Relaxed structures: CdHg3STe3

In CdHg3STe3, a fraction x of the Hg atoms was replaced by Zn. Every composition used one cell of 8 atoms with 3 of these sites, and the atoms and the lattice relaxed.

CdHg3STe3 (Amm2), relaxed in PBEsol (VASP):
{"group": "Amm2", "cell": {"a": 4.489, "b": 8.99, "c": 12.712}, "sites": [["Cd", "2a", 0, 0, 0.4825], ["Hg", "2a", 0, 0, 0.0033], ["Hg", "4e", 0.5, 0.2346, 0.257], ["S", "2b", 0.5, 0, 0.3761], ["Te", "2b", 0.5, 0, 0.8744], ["Te", "4d", 0, 0.2448, 0.6249]]}

CdHg3STe3 (Amm2), relaxed in BEEF-vdW (VASP):
{"group": "Amm2", "cell": {"a": 4.627, "b": 9.286, "c": 13.122}, "sites": [["Cd", "2a", 0, 0, 0.4829], ["Hg", "2a", 0, 0, 0.0032], ["Hg", "4e", 0.5, 0.2346, 0.2568], ["S", "2b", 0.5, 0, 0.3775], ["Te", "2b", 0.5, 0, 0.8743], ["Te", "4d", 0, 0.245, 0.6243]]}

CdHg3STe3 (Amm2), relaxed in B3LYP (VASP):
{"group": "Amm2", "cell": {"a": 4.619, "b": 9.258, "c": 13.085}, "sites": [["Cd", "2a", 0, 0, 0.4838], ["Hg", "2a", 0, 0, 0.0025], ["Hg", "4e", 0.5, 0.2356, 0.2564], ["S", "2b", 0.5, 0, 0.3768], ["Te", "2b", 0.5, 0, 0.8747], ["Te", "4d", 0, 0.2464, 0.6248]]}

CdHg3STe3 (Amm2), relaxed in HSE06 (VASP):
{"group": "Amm2", "cell": {"a": 4.551, "b": 9.008, "c": 12.794}, "sites": [["Cd", "2a", 0, 0, 0.4805], ["Hg", "2a", 0, 0, 0.0049], ["Hg", "4e", 0.5, 0.2388, 0.2559], ["S", "2b", 0.5, 0, 0.3739], ["Te", "2b", 0.5, 0, 0.8778], ["Te", "4d", 0, 0.2435, 0.6255]]}

CdHg3STe3 (Amm2), relaxed in LDA (SIESTA):
{"group": "Amm2", "cell": {"a": 4.453, "b": 8.886, "c": 12.636}, "sites": [["Cd", "2a", 0, 0, 0.481], ["Hg", "2a", 0, 0, 0.0034], ["Hg", "4e", 0.5, 0.2342, 0.2572], ["S", "2b", 0.5, 0, 0.3761], ["Te", "2b", 0.5, 0, 0.8747], ["Te", "4d", 0, 0.2435, 0.6252]]}

CdZnHg2STe3 (Amm2), relaxed in PBEsol (VASP):
{"group": "Amm2", "cell": {"a": 4.403, "b": 8.831, "c": 12.487}, "sites": [["Cd", "2a", 0, 0, 0.4831], ["Hg", "4e", 0.5, 0.2394, 0.2572], ["S", "2b", 0.5, 0, 0.3759], ["Te", "2b", 0.5, 0, 0.8862], ["Te", "4d", 0, 0.2442, 0.1188], ["Zn", "2a", 0, 0, 0.0027]]}

CdZnHg2STe3 (Amm2), relaxed in BEEF-vdW (VASP):
{"group": "Amm2", "cell": {"a": 4.528, "b": 9.091, "c": 12.889}, "sites": [["Cd", "2a", 0, 0, 0.4821], ["Hg", "4e", 0.5, 0.2406, 0.2569], ["S", "2b", 0.5, 0, 0.3762], ["Te", "2b", 0.5, 0, 0.8876], ["Te", "4d", 0, 0.2446, 0.1181], ["Zn", "2a", 0, 0, 0.0042]]}

CdZnHg2STe3 (Amm2), relaxed in B3LYP (VASP):
{"group": "Amm2", "cell": {"a": 4.549, "b": 9.048, "c": 12.78}, "sites": [["Cd", "2a", 0, 0, 0.484], ["Hg", "4e", 0.5, 0.2408, 0.2556], ["S", "2b", 0.5, 0, 0.3769], ["Te", "2b", 0.5, 0, 0.8868], ["Te", "4d", 0, 0.2437, 0.1195], ["Zn", "2a", 0, 0, 0.002]]}

CdZnHg2STe3 (Amm2), relaxed in HSE06 (VASP):
{"group": "Amm2", "cell": {"a": 4.466, "b": 8.874, "c": 12.55}, "sites": [["Cd", "2a", 0, 0, 0.4837], ["Hg", "4e", 0.5, 0.2401, 0.2559], ["S", "2b", 0.5, 0, 0.3761], ["Te", "2b", 0.5, 0, 0.8862], ["Te", "4d", 0, 0.2439, 0.1203], ["Zn", "2a", 0, 0, 0.0016]]}

CdZnHg2STe3 (Amm2), relaxed in LDA (SIESTA):
{"group": "Amm2", "cell": {"a": 4.373, "b": 8.755, "c": 12.413}, "sites": [["Cd", "2a", 0, 0, 0.4822], ["Hg", "4e", 0.5, 0.2377, 0.2575], ["S", "2b", 0.5, 0, 0.3765], ["Te", "2b", 0.5, 0, 0.8851], ["Te", "4d", 0, 0.2455, 0.1193], ["Zn", "2a", 0, 0, 0.0024]]}

CdZn2HgSTe3 (Amm2), relaxed in PBEsol (VASP):
{"group": "Amm2", "cell": {"a": 4.341, "b": 8.587, "c": 12.283}, "sites": [["Cd", "2a", 0, 0, 0.4858], ["Hg", "2a", 0, 0, 0.9981], ["S", "2b", 0.5, 0, 0.3668], ["Te", "2b", 0.5, 0, 0.8605], ["Te", "4d", 0, 0.2482, 0.6373], ["Zn", "4e", 0.5, 0.2277, 0.2571]]}

CdZn2HgSTe3 (Amm2), relaxed in HSE06 (VASP):
{"group": "Amm2", "cell": {"a": 4.386, "b": 8.666, "c": 12.426}, "sites": [["Cd", "2a", 0, 0, 0.4855], ["Hg", "2a", 0, 0, 0.9987], ["S", "2b", 0.5, 0, 0.3663], ["Te", "2b", 0.5, 0, 0.8629], ["Te", "4d", 0, 0.2481, 0.6365], ["Zn", "4e", 0.5, 0.2294, 0.2568]]}

CdZn2HgSTe3 (Amm2), relaxed in LDA (SIESTA):
{"group": "Amm2", "cell": {"a": 4.322, "b": 8.529, "c": 12.22}, "sites": [["Cd", "2a", 0, 0, 0.4843], ["Hg", "2a", 0, 0, 0.9982], ["S", "2b", 0.5, 0, 0.3683], ["Te", "2b", 0.5, 0, 0.8608], ["Te", "4d", 0, 0.247, 0.6368], ["Zn", "4e", 0.5, 0.2267, 0.2574]]}

CdZn3STe3 (Amm2), relaxed in PBEsol (VASP):
{"group": "Amm2", "cell": {"a": 4.262, "b": 8.46, "c": 12.016}, "sites": [["Cd", "2a", 0, 0, 0.485], ["S", "2b", 0.5, 0, 0.365], ["Te", "2b", 0.5, 0, 0.8741], ["Te", "4d", 0, 0.2427, 0.1308], ["Zn", "2a", 0, 0, 0.9996], ["Zn", "4e", 0.5, 0.2326, 0.2573]]}

CdZn3STe3 (Amm2), relaxed in BEEF-vdW (VASP):
{"group": "Amm2", "cell": {"a": 4.372, "b": 8.672, "c": 12.331}, "sites": [["Cd", "2a", 0, 0, 0.4844], ["S", "2b", 0.5, 0, 0.3638], ["Te", "2b", 0.5, 0, 0.8753], ["Te", "4d", 0, 0.2431, 0.1308], ["Zn", "2a", 0, 0, 0.0006], ["Zn", "4e", 0.5, 0.2338, 0.2571]]}

CdZn3STe3 (Amm2), relaxed in HSE06 (VASP):
{"group": "Amm2", "cell": {"a": 4.306, "b": 8.548, "c": 12.178}, "sites": [["Cd", "2a", 0, 0, 0.485], ["S", "2b", 0.5, 0, 0.3653], ["Te", "2b", 0.5, 0, 0.8745], ["Te", "4d", 0, 0.2432, 0.1306], ["Zn", "2a", 0, 0, 0.9999], ["Zn", "4e", 0.5, 0.2327, 0.2571]]}

CdZn3STe3 (Amm2), relaxed in LDA (SIESTA):
{"group": "Amm2", "cell": {"a": 4.247, "b": 8.419, "c": 11.963}, "sites": [["Cd", "2a", 0, 0, 0.4837], ["S", "2b", 0.5, 0, 0.3665], ["Te", "2b", 0.5, 0, 0.8737], ["Te", "4d", 0, 0.2442, 0.1305], ["Zn", "2a", 0, 0, 0.9998], ["Zn", "4e", 0.5, 0.2313, 0.2577]]}
